Crystal record: TiAgAu (I4mm)

This crystal was modelled from TiPtAu (I4mm) by replacing Pt by Ag.

How was it computed?
PBEsol: plane-wave DFT (our DFT code), gave the structure
HSE06: hybrid DFT (our DFT code), at the PBEsol geometry
MACE-MPA-0: machine-learned potential, relaxed for itself
MN15-L: meta-GGA DFT (VASP), at the PBEsol geometry

Computing times, on virtual CPUs of a shared AMD EPYC server
Method | k-points | One run
PBEsol (our DFT code) | 11×11×11 | 42 s on 1 CPU
MN15-L (VASP) | 11×11×11 | not given
r2SCAN (GPAW) | 11×11×11 | not given
HSE06 (our DFT code) | 9×9×9 | 1.8 min on 6 CPUs
MACE-MPA-0 | n/a | under 1 s on 1 CPU
PBEsol+DMFT (w2dynamics) | 18×18×18 | not given
One run is the wall time to compute the 3-atom cell from scratch, at fixed geometry with those k-points, plus any analysis of its bands, orbitals and charges, which differs between methods. DMFT's k-points and times are for primitive cells, which can have fewer atoms, and one run covers its bands and all the iterations of its loop.

The Fermi velocity is from interpolated bands, which at times puts it 10 to 20% too low. HSE06 tends to make a metal's bands too wide and its moments too large, so a GGA is often nearer to measurement. MN15-L is a nonseparable meta-GGA of the Minnesota family, fitted mostly to molecules. The density of states is a broadened average over interpolated bands, and can be 20% or more from the value at the Fermi level itself. The spins were started parallel, and another order may lie lower.

Where are the atoms?
data_TiAgAu
_symmetry_space_group_name_H-M 'I4mm'
_symmetry_Int_Tables_number 107
_cell_length_a 3.4
_cell_length_b 3.4
_cell_length_c 8.519
_cell_angle_alpha 90
_cell_angle_beta 90
_cell_angle_gamma 90
loop_
_atom_site_label
_atom_site_fract_x
_atom_site_fract_y
_atom_site_fract_z
Ti1 0 0 0.9873
Ag1 0 0 0.6569
Au1 0 0 0.3257

What is known of its stability?
At 0 K, PBEsol finds almost no stiffness against one strain.

What does the calculation predict?
Property | Method and value
Formation energy (eV/atom) | PBEsol gives −0.263, MACE-MPA-0 gives −0.222
Spin moment per atom (μB) | PBEsol gives 0.12, HSE06 gives 0.22, MN15-L gives 0.24
Volume per atom (Å³) | PBEsol gives 16.41, MACE-MPA-0 gives 17.15
Bulk modulus (GPa) | MACE-MPA-0 gives 140
Density of states at E_F (states/eV per atom) | PBEsol gives 0.61, HSE06 gives 0.32, MN15-L gives 0.47
Highest phonon at Γ (cm⁻¹) | PBEsol gives 231, MACE-MPA-0 gives 213
Mean Fermi velocity (10⁵ m/s) | PBEsol gives 2.1, MN15-L gives 3.7

It has no band gap in PBEsol, and the states at the Fermi level are mainly Ti d. It has none in HSE06 either. The force field EAM has no result, as its cell changes shape by over a third as it relaxes. Dynamical mean-field theory (PBEsol+DMFT in w2dynamics; U = 3.7 eV and J = 0.57 eV on Ti d) describes the paramagnet at 600 K. Such results depend on U and J. The paramagnet is a Fermi liquid. It has a mass enhancement of 1.6 and no large unscreened d moment.